Crystal record: VIrAl2 (P4/mmm)

VIrAl2 was built from VPtAl2 (P4/mmm) by replacing Pt by Ir.

r2SCAN: meta-GGA DFT (our DFT code), gave the structure
HSE06: hybrid DFT (our DFT code), relaxed for itself

Computing times, on virtual CPUs of a shared Intel Xeon server
Method | k-points | One run
r2SCAN (our DFT code) | 9×9×10 | 46 s on 1 CPU
r2SCAN-L (VASP) | 9×9×10 | not given
SCAN (GPAW) | 9×9×10 | not given
HSE06 (our DFT code) | 7×7×8 | 62 s on 2 CPUs
RPA@r2SCAN (VASP) | n/a | not given
PBEsol+DMFT (w2dynamics) | 16×16×16 | not given
One run is the wall time to compute the 4-atom cell from scratch, at fixed geometry with those k-points, plus any analysis of its bands, orbitals and charges, which differs between methods. The RPA's time for a cell covers about twenty starts of its program, on the primitive cell and several k-meshes, which count as one run. DMFT's k-points and times are for primitive cells, which can have fewer atoms, and one run covers its bands and all the iterations of its loop.

The plasma energy is the unscreened one, from the bands' slopes on the Fermi surface, which was sampled on a fine grid of its own, and not on the k-mesh. It is not the plasmon's energy, which is shifted by transitions between bands. Among metals that have been measured, Drude fits to optical data mostly come within 10% of such values for simple and noble metals. They are up to about 40% lower for transition metals and their compounds, and lower still for strongly correlated ones. The mean over directions is a root mean square, and can be far from the value in any one direction: here the values in the basal plane and along c differ by a factor of up to 1.8. Spin-orbit coupling can matter with Ir: in tests on metals with 5d elements, it lowered the plasma energy by 5% typically and 17% at most. The product ρλ of resistivity and mean free path follows from the Fermi surface alone, which was sampled on a fine grid of its own, and not on the k-mesh. It assumes one mean free path λ for all electrons, and gives neither ρ nor λ by itself. The smaller it is, the less resistivity a thin film's or wire's surfaces add. As a guide to real films it is rough: among metals that have been measured, fits to resistivity against thickness match it for some, and are larger for most, at times tenfold. The mean over directions is a harmonic one, and can be far from the value in any one direction: here the values in the basal plane and along c differ by a factor of up to 2.7. Spin-orbit coupling can matter with Ir: in tests on W and Pt, it raised ρλ by 10 to 25%. HSE06 tends to make a metal's bands too wide and its moments too large, so a GGA is often nearer to measurement.

data_VIrAl2
_symmetry_space_group_name_H-M 'P4/mmm'
_symmetry_Int_Tables_number 123
_cell_length_a 3.893
_cell_length_b 3.893
_cell_length_c 3.674
_cell_angle_alpha 90
_cell_angle_beta 90
_cell_angle_gamma 90
loop_
_atom_site_label
_atom_site_fract_x
_atom_site_fract_y
_atom_site_fract_z
Al1 0 0.5 0.5
V1 0 0 0
Ir1 0.5 0.5 0

Formation energy (eV/atom): r2SCAN gives −0.557, HSE06 gives −0.588
Volume per atom (Å³): r2SCAN gives 13.92, HSE06 gives 13.80
Drude plasma energy (mean over directions), in eV: r2SCAN gives 4.99
Resistivity times mean free path, ρλ (mean over directions), in 10⁻¹⁶ Ω m²: r2SCAN gives 10.1

It has no band gap in r2SCAN, and the states at the Fermi level are mainly V d and Ir d. It has none in HSE06 either. Dynamical mean-field theory (PBEsol+DMFT in w2dynamics; U = 4.9 eV and J = 0.64 eV on V d) describes the paramagnet at 600 K. Such results depend on U and J. The paramagnet is a Fermi liquid. It has a mass enhancement of 1.5 and unscreened d moments of up to 0.7 μB.

At 0 K, PBEsol in our DFT code finds an imaginary vibration in a supercell of 576 atoms, which may only come from too few k-points, though PBEsol in the program VASP finds no imaginary vibration at the zone centre. The RPA's numerical error is about 5 meV per atom in a crystal with a clear gap and 15 in one without, or at times three times that, so it doesn't resolve smaller differences. In RPA@r2SCAN (VASP), at the r2SCAN geometry, this crystal's formation energy from the elements is −0.510 eV/atom.